Relaxed structures: InGaO3

In InGaO3, a fraction x of the In atoms was replaced by Sc. Every composition used one cell of 10 atoms with 2 of these sites, and the atoms and the lattice relaxed.

InGaO3 (C2/m), relaxed in PBEsol (VASP):
{"group": "C2/m", "cell": {"a": 13.002, "b": 3.233, "c": 6.019, "beta": 101.8}, "sites": [["Ga", "4i", 0.0901, 0, 0.793], ["In", "4i", 0.1535, 0.5, 0.3118], ["O", "4i", 0.0161, 0.5, 0.7472], ["O", "4i", 0.1597, 0, 0.0898], ["O", "4i", 0.1712, 0, 0.5689]]}

ScInGa2O6 (Cm), relaxed in PBEsol (VASP):
{"group": "Cm", "cell": {"a": 12.918, "b": 3.198, "c": 5.985, "beta": 102.22}, "sites": [["Ga", "2a", 0.0927, 0, 0.7919], ["Ga", "2a", 0.4117, 0.5, 0.2097], ["In", "2a", 0.346, 0, 0.6872], ["O", "2a", 0.016, 0.5, 0.7488], ["O", "2a", 0.1564, 0, 0.0977], ["O", "2a", 0.1701, 0, 0.5627], ["O", "2a", 0.3269, 0.5, 0.4267], ["O", "2a", 0.3381, 0.5, 0.9126], ["O", "2a", 0.4887, 0, 0.2547], ["Sc", "2a", 0.1535, 0.5, 0.3079]]}
